Relaxed structures: MgTiZn2

Films of MgTiZn2 with (110) faces were cut to different thicknesses. Each has the bulk's composition, and bare surfaces. The in-plane lattice was held at the bulk's, and all atoms relaxed.

MgTiZn2 (Fm-3m), relaxed in PBEsol:
{"group": "Fm-3m", "cell": {"a": 6.298}, "sites": [["Mg", "4a", 0, 0, 0], ["Ti", "4b", 0, 0, 0.5], ["Zn", "8c", 0.25, 0.25, 0.25]]}

MgTiZn2 (Fm-3m), relaxed in r2SCAN+D3(BJ):
{"group": "Fm-3m", "cell": {"a": 6.281}, "sites": [["Mg", "4a", 0, 0, 0], ["Ti", "4b", 0, 0, 0.5], ["Zn", "8c", 0.25, 0.25, 0.25]]}

The (110) surface of MgTiZn2 (Fm-3m), 4.5 Å film, relaxed in r2SCAN:
8
Lattice="4.4775 0 0 0 6.3322 0 0 0 15.2267" pbc="T T F"
Mg 2.239 3.166 6.198
Zn 0 1.299 6.331
Zn 0 5.033 6.331
Ti 2.239 0 7.108
Ti 0 3.166 8.119
Zn 2.239 1.867 8.896
Zn 2.239 4.465 8.896
Mg 0 0 9.029

The (110) surface of MgTiZn2 (Fm-3m), 4.5 Å film, relaxed in PBEsol:
8
Lattice="4.4533 0 0 0 6.2979 0 0 0 15.2267" pbc="T T F"
Mg 2.227 3.149 6.202
Zn 0 1.29 6.331
Zn 0 5.008 6.331
Ti 2.227 0 7.114
Ti 0 3.149 8.113
Zn 2.227 1.859 8.896
Zn 2.227 4.439 8.896
Mg 0 0 9.025

The (110) surface of MgTiZn2 (Fm-3m), 4.5 Å film, relaxed in r2SCAN+D3(BJ):
8
Lattice="4.4415 0 0 0 6.2812 0 0 0 15.2267" pbc="T T F"
Mg 2.221 3.141 6.183
Zn 0 1.292 6.302
Zn 0 4.989 6.302
Ti 2.221 0 7.113
Ti 0 3.141 8.114
Zn 2.221 1.848 8.924
Zn 2.221 4.433 8.924
Mg 0 0 9.044

The (110) surface of MgTiZn2 (Fm-3m), 6.7 Å film, relaxed in r2SCAN:
12
Lattice="4.4775 0 0 0 6.3322 0 0 0 17.4534" pbc="T T F"
Mg 2.239 3.166 6.233
Zn 0 1.477 6.424
Zn 0 4.855 6.424
Ti 2.239 0 6.748
Mg 0 0 8.727
Zn 2.239 1.756 8.727
Ti 0 3.166 8.727
Zn 2.239 4.576 8.727
Ti 2.239 0 10.705
Zn 0 1.477 11.029
Zn 0 4.855 11.029
Mg 2.239 3.166 11.22

The (110) surface of MgTiZn2 (Fm-3m), 6.7 Å film, relaxed in PBEsol:
12
Lattice="4.4533 0 0 0 6.2979 0 0 0 17.4534" pbc="T T F"
Mg 2.227 3.149 6.239
Zn 0 1.465 6.439
Zn 0 4.833 6.439
Ti 2.227 0 6.763
Mg 0 0 8.727
Zn 2.227 1.748 8.727
Ti 0 3.149 8.727
Zn 2.227 4.55 8.727
Ti 2.227 0 10.691
Zn 0 1.465 11.014
Zn 0 4.833 11.014
Mg 2.227 3.149 11.214

The (110) surface of MgTiZn2 (Fm-3m), 6.7 Å film, relaxed in r2SCAN+D3(BJ):
12
Lattice="4.4415 0 0 0 6.2812 0 0 0 17.4534" pbc="T T F"
Mg 2.221 3.141 6.23
Zn 0 1.471 6.425
Zn 0 4.811 6.425
Ti 2.221 0 6.749
Mg 0 0 8.727
Zn 2.221 1.741 8.727
Ti 0 3.141 8.727
Zn 2.221 4.54 8.727
Ti 2.221 0 10.705
Zn 0 1.471 11.028
Zn 0 4.811 11.028
Mg 2.221 3.141 11.224

The (110) surface of MgTiZn2 (Fm-3m), 8.9 Å film, relaxed in r2SCAN:
16
Lattice="4.4775 0 0 0 6.3322 0 0 0 19.6801" pbc="T T F"
Mg 2.239 3.166 6.248
Zn 0 1.477 6.401
Zn 0 4.855 6.401
Ti 2.239 0 6.7
Zn 2.239 1.641 8.72
Ti 0 3.166 8.673
Zn 2.239 4.691 8.72
Mg 0 0 8.756
Mg 2.239 3.166 10.924
Ti 2.239 0 11.008
Zn 0 1.525 10.96
Zn 0 4.807 10.96
Ti 0 3.166 12.98
Zn 2.239 1.689 13.279
Zn 2.239 4.643 13.279
Mg 0 0 13.433

The (110) surface of MgTiZn2 (Fm-3m), 8.9 Å film, relaxed in PBEsol:
16
Lattice="4.4533 0 0 0 6.2979 0 0 0 19.6801" pbc="T T F"
Mg 2.227 3.149 6.249
Zn 0 1.47 6.429
Zn 0 4.828 6.429
Ti 2.227 0 6.698
Zn 2.227 1.641 8.712
Ti 0 3.149 8.713
Zn 2.227 4.657 8.712
Mg 0 0 8.756
Mg 2.227 3.149 10.924
Ti 2.227 0 10.967
Zn 0 1.508 10.968
Zn 0 4.79 10.968
Ti 0 3.149 12.982
Zn 2.227 1.679 13.251
Zn 2.227 4.619 13.251
Mg 0 0 13.431

The (110) surface of MgTiZn2 (Fm-3m), 8.9 Å film, relaxed in r2SCAN+D3(BJ):
16
Lattice="4.4415 0 0 0 6.2812 0 0 0 19.6801" pbc="T T F"
Mg 2.221 3.141 6.251
Zn 0 1.474 6.412
Zn 0 4.807 6.412
Ti 2.221 0 6.706
Zn 2.221 1.631 8.725
Ti 0 3.141 8.687
Zn 2.221 4.651 8.725
Mg 0 0 8.757
Mg 2.221 3.141 10.923
Ti 2.221 0 10.993
Zn 0 1.51 10.955
Zn 0 4.771 10.955
Ti 0 3.141 12.974
Zn 2.221 1.667 13.268
Zn 2.221 4.615 13.268
Mg 0 0 13.429

The (110) surface of MgTiZn2 (Fm-3m), 11.1 Å film, relaxed in r2SCAN:
20
Lattice="4.4775 0 0 0 6.3322 0 0 0 21.9068" pbc="T T F"
Mg 2.239 3.166 6.241
Zn 0 1.419 6.361
Zn 0 4.913 6.361
Ti 2.239 0 6.75
Ti 0 3.166 8.515
Zn 2.239 1.681 8.748
Zn 2.239 4.651 8.748
Mg 0 0 8.812
Ti 2.239 0 10.953
Zn 0 1.706 10.953
Mg 2.239 3.166 10.953
Zn 0 4.626 10.953
Mg 0 0 13.095
Zn 2.239 1.681 13.159
Zn 2.239 4.651 13.159
Ti 0 3.166 13.392
Ti 2.239 0 15.157
Zn 0 1.419 15.546
Zn 0 4.913 15.546
Mg 2.239 3.166 15.666

The (110) surface of MgTiZn2 (Fm-3m), 11.1 Å film, relaxed in PBEsol:
20
Lattice="4.4533 0 0 0 6.2979 0 0 0 21.9068" pbc="T T F"
Mg 2.227 3.149 6.264
Zn 0 1.414 6.394
Zn 0 4.884 6.394
Ti 2.227 0 6.761
Ti 0 3.149 8.54
Mg 0 0 8.819
Zn 2.227 1.667 8.758
Zn 2.227 4.631 8.758
Ti 2.227 0 10.953
Zn 0 1.692 10.953
Mg 2.227 3.149 10.953
Zn 0 4.606 10.953
Mg 0 0 13.088
Zn 2.227 1.667 13.149
Zn 2.227 4.631 13.149
Ti 0 3.149 13.367
Ti 2.227 0 15.146
Zn 0 1.414 15.512
Zn 0 4.884 15.512
Mg 2.227 3.149 15.643

The (110) surface of MgTiZn2 (Fm-3m), 11.1 Å film, relaxed in r2SCAN+D3(BJ):
20
Lattice="4.4415 0 0 0 6.2812 0 0 0 21.9068" pbc="T T F"
Mg 2.221 3.141 6.255
Zn 0 1.416 6.378
Zn 0 4.865 6.378
Ti 2.221 0 6.766
Ti 0 3.141 8.535
Mg 0 0 8.82
Zn 2.221 1.667 8.763
Zn 2.221 4.615 8.763
Ti 2.221 0 10.953
Zn 0 1.689 10.953
Mg 2.221 3.141 10.953
Zn 0 4.592 10.953
Mg 0 0 13.086
Zn 2.221 1.667 13.144
Zn 2.221 4.615 13.144
Ti 0 3.141 13.372
Ti 2.221 0 15.141
Zn 0 1.416 15.529
Zn 0 4.865 15.529
Mg 2.221 3.141 15.651
